Relaxed structures: Pb2SSe

In Pb2SSe, every Pb atom was replaced by Ge, Cd, Sn or Hg. Each began in the structure of Pb2SSe, and the atoms and the lattice relaxed within its symmetry.

Sn2SSe (Amm2), held on the lattice of Pb2SSe, relaxed in rVV10:
{"group": "Amm2", "cell": {"a": 4.439, "b": 4.267, "c": 12.012}, "sites": [["S", "2a", 0, 0, 0.3526], ["Se", "2b", 0.5, 0, 0.6416], ["Sn", "2a", 0, 0, 0.135], ["Sn", "2b", 0.5, 0, 0.8708]]}
